Relaxed structures: Cd4HgSe2Te3

A uniaxial stress strained Cd4HgSe2Te3 along [11-20]. Positive strain is tensile. Indices refer to the conventional cell of the ordered crystal (R3m). The atoms and the rest of the lattice relaxed, so that the only stress is the imposed one.

Cd4HgSe2Te3 (R3m), +1.2% uniaxial strain along [11-20], relaxed in HSE06 (VASP):
{"group": "Cm", "cell": {"a": 7.797, "b": 4.58, "c": 18.584, "beta": 97.58}, "sites": [["Cd", "2a", 0.0027, 0, 0.0046], ["Cd", "2a", 0.0981, 0.5, 0.795], ["Cd", "2a", 0.3012, 0.5, 0.3999], ["Cd", "2a", 0.3971, 0, 0.1904], ["Hg", "2a", 0.204, 0, 0.6085], ["Se", "2a", 0.0489, 0, 0.1492], ["Se", "2a", 0.25, 0, 0.7541], ["Te", "2a", 0.1494, 0.5, 0.9495], ["Te", "2a", 0.3506, 0.5, 0.5538], ["Te", "2a", 0.4479, 0, 0.3449]]}

Cd4HgSe2Te3 (R3m), +1.2% uniaxial strain along [11-20], relaxed in PBEsol (VASP):
{"group": "Cm", "cell": {"a": 7.724, "b": 4.539, "c": 18.4, "beta": 97.55}, "sites": [["Cd", "2a", 0.0029, 0, 0.0048], ["Cd", "2a", 0.0985, 0.5, 0.7952], ["Cd", "2a", 0.3012, 0.5, 0.3997], ["Cd", "2a", 0.3971, 0, 0.19], ["Hg", "2a", 0.2037, 0, 0.6087], ["Se", "2a", 0.0489, 0, 0.1495], ["Se", "2a", 0.2503, 0, 0.7547], ["Te", "2a", 0.1495, 0.5, 0.9497], ["Te", "2a", 0.35, 0.5, 0.5533], ["Te", "2a", 0.4478, 0, 0.3445]]}

Cd4HgSe2Te3 (R3m), +1.2% uniaxial strain along [11-20], relaxed in r2SCAN (VASP):
{"group": "Cm", "cell": {"a": 7.794, "b": 4.58, "c": 18.564, "beta": 97.55}, "sites": [["Cd", "2a", 0.1029, 0.5, 0.81], ["Cd", "2a", 0.199, 0, 0.6003], ["Cd", "2a", 0.4015, 0, 0.205], ["Cd", "2a", 0.4972, 0.5, 0.9953], ["Hg", "2a", 0.296, 0.5, 0.3912], ["Se", "2a", 0.2496, 0.5, 0.2452], ["Se", "2a", 0.4511, 0.5, 0.8507], ["Te", "2a", 0.0524, 0.5, 0.6555], ["Te", "2a", 0.1496, 0, 0.4465], ["Te", "2a", 0.3506, 0, 0.0504]]}

Cd4HgSe2Te3 (R3m), +2.4% uniaxial strain along [11-20], relaxed in HSE06 (VASP):
{"group": "Cm", "cell": {"a": 7.755, "b": 4.634, "c": 18.514, "beta": 97.08}, "sites": [["Cd", "2a", 0.1028, 0.5, 0.8097], ["Cd", "2a", 0.1976, 0, 0.6003], ["Cd", "2a", 0.4019, 0, 0.2052], ["Cd", "2a", 0.4965, 0.5, 0.9957], ["Hg", "2a", 0.2948, 0.5, 0.3918], ["Se", "2a", 0.251, 0.5, 0.2457], ["Se", "2a", 0.452, 0.5, 0.8506], ["Te", "2a", 0.0523, 0.5, 0.6549], ["Te", "2a", 0.1499, 0, 0.4459], ["Te", "2a", 0.3512, 0, 0.0502]]}

Cd4HgSe2Te3 (R3m), +2.4% uniaxial strain along [11-20], relaxed in PBEsol (VASP):
{"group": "Cm", "cell": {"a": 7.679, "b": 4.593, "c": 18.327, "beta": 97.02}, "sites": [["Cd", "2a", 0.0041, 0, 0.0046], ["Cd", "2a", 0.0988, 0.5, 0.795], ["Cd", "2a", 0.3022, 0.5, 0.3994], ["Cd", "2a", 0.3973, 0, 0.1897], ["Hg", "2a", 0.2043, 0, 0.6085], ["Se", "2a", 0.048, 0, 0.1497], ["Se", "2a", 0.2495, 0, 0.7549], ["Te", "2a", 0.1492, 0.5, 0.95], ["Te", "2a", 0.3491, 0.5, 0.5535], ["Te", "2a", 0.4474, 0, 0.3447]]}

Cd4HgSe2Te3 (R3m), +2.4% uniaxial strain along [11-20], relaxed in r2SCAN (VASP):
{"group": "Cm", "cell": {"a": 7.749, "b": 4.634, "c": 18.489, "beta": 97.01}, "sites": [["Cd", "2a", 0.0038, 0, 0.0045], ["Cd", "2a", 0.0984, 0.5, 0.7948], ["Cd", "2a", 0.3022, 0.5, 0.3994], ["Cd", "2a", 0.3972, 0, 0.1897], ["Hg", "2a", 0.2049, 0, 0.6086], ["Se", "2a", 0.048, 0, 0.1496], ["Se", "2a", 0.2493, 0, 0.7551], ["Te", "2a", 0.149, 0.5, 0.9499], ["Te", "2a", 0.3497, 0.5, 0.5537], ["Te", "2a", 0.4475, 0, 0.3447]]}

Cd4HgSe2Te3 (R3m), +3.6% uniaxial strain along [11-20], relaxed in HSE06 (VASP):
{"group": "Cm", "cell": {"a": 7.712, "b": 4.688, "c": 18.442, "beta": 96.56}, "sites": [["Cd", "2a", 0.0047, 0, 0.0041], ["Cd", "2a", 0.098, 0.5, 0.7947], ["Cd", "2a", 0.3032, 0.5, 0.3994], ["Cd", "2a", 0.3973, 0, 0.1901], ["Hg", "2a", 0.2063, 0, 0.6079], ["Se", "2a", 0.0472, 0, 0.1496], ["Se", "2a", 0.2481, 0, 0.7545], ["Te", "2a", 0.1485, 0.5, 0.95], ["Te", "2a", 0.3496, 0.5, 0.5543], ["Te", "2a", 0.4471, 0, 0.3454]]}

Cd4HgSe2Te3 (R3m), +3.6% uniaxial strain along [11-20], relaxed in PBEsol (VASP):
{"group": "Cm", "cell": {"a": 7.634, "b": 4.647, "c": 18.253, "beta": 96.46}, "sites": [["Cd", "2a", 0.0052, 0, 0.0044], ["Cd", "2a", 0.0991, 0.5, 0.7949], ["Cd", "2a", 0.3033, 0.5, 0.3991], ["Cd", "2a", 0.3976, 0, 0.1895], ["Hg", "2a", 0.2049, 0, 0.6082], ["Se", "2a", 0.0472, 0, 0.1499], ["Se", "2a", 0.2487, 0, 0.7552], ["Te", "2a", 0.1489, 0.5, 0.9502], ["Te", "2a", 0.3481, 0.5, 0.5537], ["Te", "2a", 0.447, 0, 0.345]]}

Cd4HgSe2Te3 (R3m), +3.6% uniaxial strain along [11-20], relaxed in r2SCAN (VASP):
{"group": "Cm", "cell": {"a": 7.704, "b": 4.688, "c": 18.415, "beta": 96.44}, "sites": [["Cd", "2a", 0.005, 0, 0.0043], ["Cd", "2a", 0.0985, 0.5, 0.7946], ["Cd", "2a", 0.3033, 0.5, 0.3991], ["Cd", "2a", 0.3975, 0, 0.1895], ["Hg", "2a", 0.2055, 0, 0.6083], ["Se", "2a", 0.0472, 0, 0.1498], ["Se", "2a", 0.2483, 0, 0.7553], ["Te", "2a", 0.1488, 0.5, 0.9502], ["Te", "2a", 0.3488, 0.5, 0.554], ["Te", "2a", 0.4472, 0, 0.345]]}

Cd4HgSe2Te3 (R3m), +3.6% uniaxial strain along [11-20], other dimensions held, relaxed in HSE06 (VASP):
{"group": "Cm", "cell": {"a": 7.839, "b": 4.688, "c": 18.655, "beta": 98.05}, "sites": [["Cd", "2a", 0.0038, 0, 0.0041], ["Cd", "2a", 0.0991, 0.5, 0.7949], ["Cd", "2a", 0.3027, 0.5, 0.3994], ["Cd", "2a", 0.398, 0, 0.1903], ["Hg", "2a", 0.2053, 0, 0.6078], ["Se", "2a", 0.0481, 0, 0.1494], ["Se", "2a", 0.2493, 0, 0.7542], ["Te", "2a", 0.1479, 0.5, 0.9501], ["Te", "2a", 0.3491, 0.5, 0.5543], ["Te", "2a", 0.4467, 0, 0.3455]]}

Cd4HgSe2Te3 (R3m), +3.6% uniaxial strain along [11-20], other dimensions held, relaxed in PBEsol (VASP):
{"group": "Cm", "cell": {"a": 7.769, "b": 4.647, "c": 18.473, "beta": 98.06}, "sites": [["Cd", "2a", 0.0039, 0, 0.0043], ["Cd", "2a", 0.0999, 0.5, 0.7951], ["Cd", "2a", 0.303, 0.5, 0.3991], ["Cd", "2a", 0.3984, 0, 0.1899], ["Hg", "2a", 0.2043, 0, 0.608], ["Se", "2a", 0.0483, 0, 0.1496], ["Se", "2a", 0.2497, 0, 0.7547], ["Te", "2a", 0.1478, 0.5, 0.9504], ["Te", "2a", 0.3479, 0.5, 0.5537], ["Te", "2a", 0.4468, 0, 0.3452]]}

Cd4HgSe2Te3 (R3m), +3.6% uniaxial strain along [11-20], other dimensions held, relaxed in r2SCAN (VASP):
{"group": "Cm", "cell": {"a": 7.838, "b": 4.688, "c": 18.637, "beta": 98.06}, "sites": [["Cd", "2a", 0.004, 0, 0.0042], ["Cd", "2a", 0.0998, 0.5, 0.7948], ["Cd", "2a", 0.3026, 0.5, 0.3992], ["Cd", "2a", 0.3983, 0, 0.1898], ["Hg", "2a", 0.2046, 0, 0.6081], ["Se", "2a", 0.0482, 0, 0.1495], ["Se", "2a", 0.2498, 0, 0.7549], ["Te", "2a", 0.1479, 0.5, 0.9503], ["Te", "2a", 0.3483, 0.5, 0.554], ["Te", "2a", 0.4465, 0, 0.3452]]}
